Crystal record: MoWCSi (P31m)

MoWCSi was derived from Mo2CSi (P-6m2; itself made from WC by substitution) by replacing 50% of the Mo by W in an ordered pattern.

The geometry is from PBEsol (GPAW, 500 eV cutoff) under symmetry constraints. Values from the machine-learned potential SevenNet-0 follow a separate relaxation.

Computing times, on virtual CPUs of a shared server
Method | k-points | One run
PBEsol (GPAW) | 7×7×5 | 2.5 min on 8 CPUs
SCAN (VASP) | 7×7×5 | not given
SevenNet-0 | n/a | under 1 s on 1 CPU
One run is the wall time to compute the 12-atom cell from scratch, at fixed geometry with those k-points, plus any analysis of its bands, orbitals and charges, which differs between methods.

The density of states is a broadened average over interpolated bands, and can be 20% or more from the value at the Fermi level itself. The formation energy's elemental references include diamond-cubic C.

Trigonal, P31m (No. 157), with a = 5.128 Å, c = 6.511 Å
C 3c (0, 0.6668, 0.500)
Si 3c (0, 0.6666, 0.001)
W 1a (0, 0, 0.288), 2b (1/3, 2/3, 0.712)
Mo 2b (1/3, 2/3, 0.285), 1a (0, 0, 0.715)

Formation energy (eV/atom): PBEsol gives −0.113, SevenNet-0 gives −0.225
Volume per atom (Å³): PBEsol gives 12.36, SevenNet-0 gives 12.88
Bulk modulus (GPa): SevenNet-0 gives 245
Density of states within 0.4 eV of E_F (states/eV per atom): PBEsol gives 0.43

It has no band gap in PBEsol, and the states at the Fermi level are mainly Mo d and W d.

At 0 K, SevenNet-0 finds no imaginary vibration in a supercell of 48 atoms. Its PBEsol energy of mixing from Mo2CSi and W2CSi in the P-6m2 structure is −4 meV/atom.